Relaxed structures: Ta2Co

In Ta2Co, one Ta atom in 16 was replaced by Nb or W. All runs used one cell of 24 atoms, in which the atoms and the lattice relaxed.

Ta2Co (I4/mcm), relaxed in BEEF-vdW (VASP):
{"group": "I4/mcm", "cell": {"a": 6.134, "c": 4.983}, "sites": [["Co", "4a", 0, 0, 0.25], ["Ta", "8h", 0.1609, 0.3391, 0.5]]}

Nb substituting for Ta in Ta2Co (I4/mcm), 1 in 16, relaxed in r2SCAN (our DFT code):
{"group": "Imm2", "cell": {"a": 8.609, "b": 9.936, "c": 8.586}, "sites": [["Co", "8e", 0.2495, 0.3749, 0.2498], ["Co", "8e", 0.2499, 0.1251, 0.2503], ["Nb", "2a", 0, 0, 0.6604], ["Ta", "2a", 0, 0, 0.3398], ["Ta", "2b", 0, 0.5, 0.3384], ["Ta", "2b", 0, 0.5, 0.6617], ["Ta", "4c", 0.1607, 0.5, 0.9998], ["Ta", "4c", 0.1614, 0, 0.0005], ["Ta", "4d", 0, 0.2495, 0.8383], ["Ta", "4d", 0, 0.2496, 0.1615], ["Ta", "8e", 0.1617, 0.2506, 0.4998]]}

Nb substituting for Ta in Ta2Co (I4/mcm), 1 in 16, relaxed in PBEsol (our DFT code):
{"group": "Imm2", "cell": {"a": 8.577, "b": 9.847, "c": 8.56}, "sites": [["Co", "8e", 0.2498, 0.375, 0.2497], ["Co", "8e", 0.2498, 0.1251, 0.2503], ["Nb", "2a", 0, 0, 0.66], ["Ta", "2a", 0, 0, 0.3403], ["Ta", "2b", 0, 0.5, 0.3389], ["Ta", "2b", 0, 0.5, 0.6612], ["Ta", "4c", 0.1603, 0.5, 0.9998], ["Ta", "4c", 0.1609, 0, 0.0004], ["Ta", "4d", 0, 0.2496, 0.8388], ["Ta", "4d", 0, 0.2497, 0.1611], ["Ta", "8e", 0.1612, 0.2506, 0.4998]]}

Nb substituting for Ta in Ta2Co (I4/mcm), 1 in 16, relaxed in BEEF-vdW (VASP):
{"group": "Imm2", "cell": {"a": 8.682, "b": 9.97, "c": 8.666}, "sites": [["Co", "8e", 0.2498, 0.375, 0.2497], ["Co", "8e", 0.2498, 0.1251, 0.2503], ["Nb", "2a", 0, 0, 0.6601], ["Ta", "2a", 0, 0, 0.3403], ["Ta", "2b", 0, 0.5, 0.3389], ["Ta", "2b", 0, 0.5, 0.6612], ["Ta", "4c", 0.1603, 0.5, 0.9997], ["Ta", "4c", 0.1609, 0, 0.0005], ["Ta", "4d", 0, 0.2496, 0.8388], ["Ta", "4d", 0, 0.2497, 0.1611], ["Ta", "8e", 0.1612, 0.2507, 0.4998]]}

Nb substituting for Ta in Ta2Co (I4/mcm), 1 in 16, relaxed in HSE06 (our DFT code):
{"group": "Imm2", "cell": {"a": 8.568, "b": 10.009, "c": 8.523}, "sites": [["Co", "8e", 0.2498, 0.125, 0.2504], ["Co", "8e", 0.2498, 0.3749, 0.2496], ["Nb", "2a", 0, 0, 0.6611], ["Ta", "2a", 0, 0, 0.3398], ["Ta", "2b", 0, 0.5, 0.3378], ["Ta", "2b", 0, 0.5, 0.6622], ["Ta", "4c", 0.1612, 0.5, 0.9998], ["Ta", "4c", 0.1618, 0, 0.0005], ["Ta", "4d", 0, 0.2495, 0.8375], ["Ta", "4d", 0, 0.2495, 0.1622], ["Ta", "8e", 0.1623, 0.2506, 0.4997]]}

W substituting for Ta in Ta2Co (I4/mcm), 1 in 16, relaxed in r2SCAN (our DFT code):
{"group": "Imm2", "cell": {"a": 8.6, "b": 9.897, "c": 8.575}, "sites": [["Co", "8e", 0.249, 0.1242, 0.7492], ["Co", "8e", 0.2497, 0.1253, 0.2506], ["Ta", "2a", 0, 0, 0.3439], ["Ta", "2b", 0, 0.5, 0.3391], ["Ta", "2b", 0, 0.5, 0.6618], ["Ta", "4c", 0.1613, 0, 0.0004], ["Ta", "4c", 0.1617, 0.5, 0.9995], ["Ta", "4d", 0, 0.2475, 0.8366], ["Ta", "4d", 0, 0.2499, 0.162], ["Ta", "8e", 0.1612, 0.2496, 0.4999], ["W", "2a", 0, 0, 0.6598]]}

W substituting for Ta in Ta2Co (I4/mcm), 1 in 16, relaxed in PBEsol (our DFT code):
{"group": "Imm2", "cell": {"a": 8.57, "b": 9.812, "c": 8.549}, "sites": [["Co", "8e", 0.2489, 0.1243, 0.7493], ["Co", "8e", 0.2495, 0.1253, 0.2505], ["Ta", "2a", 0, 0, 0.3438], ["Ta", "2b", 0, 0.5, 0.3393], ["Ta", "2b", 0, 0.5, 0.6613], ["Ta", "4c", 0.1608, 0, 0.0002], ["Ta", "4c", 0.1611, 0.5, 0.9995], ["Ta", "4d", 0, 0.2476, 0.8372], ["Ta", "4d", 0, 0.2499, 0.1614], ["Ta", "8e", 0.1607, 0.2495, 0.5001], ["W", "2a", 0, 0, 0.6596]]}

W substituting for Ta in Ta2Co (I4/mcm), 1 in 16, relaxed in BEEF-vdW (VASP):
{"group": "Imm2", "cell": {"a": 8.676, "b": 9.933, "c": 8.652}, "sites": [["Co", "8e", 0.249, 0.1243, 0.7493], ["Co", "8e", 0.2496, 0.1253, 0.2505], ["Ta", "2a", 0, 0, 0.344], ["Ta", "2b", 0, 0.5, 0.3393], ["Ta", "2b", 0, 0.5, 0.6614], ["Ta", "4c", 0.1608, 0, 0.0003], ["Ta", "4c", 0.161, 0.5, 0.9994], ["Ta", "4d", 0, 0.2475, 0.8372], ["Ta", "4d", 0, 0.2498, 0.1614], ["Ta", "8e", 0.1607, 0.2496, 0.5], ["W", "2a", 0, 0, 0.6594]]}

W substituting for Ta in Ta2Co (I4/mcm), 1 in 16, relaxed in HSE06 (our DFT code):
{"group": "Imm2", "cell": {"a": 8.57, "b": 9.963, "c": 8.511}, "sites": [["Co", "8e", 0.2498, 0.1244, 0.7492], ["Co", "8e", 0.25, 0.1254, 0.2506], ["Ta", "2a", 0, 0, 0.3438], ["Ta", "2b", 0, 0.5, 0.3389], ["Ta", "2b", 0, 0.5, 0.6631], ["Ta", "4c", 0.1617, 0, 0.0006], ["Ta", "4c", 0.1622, 0.5, 0.9995], ["Ta", "4d", 0, 0.2468, 0.8351], ["Ta", "4d", 0, 0.2499, 0.1632], ["Ta", "8e", 0.1618, 0.2493, 0.4995], ["W", "2a", 0, 0, 0.6599]]}
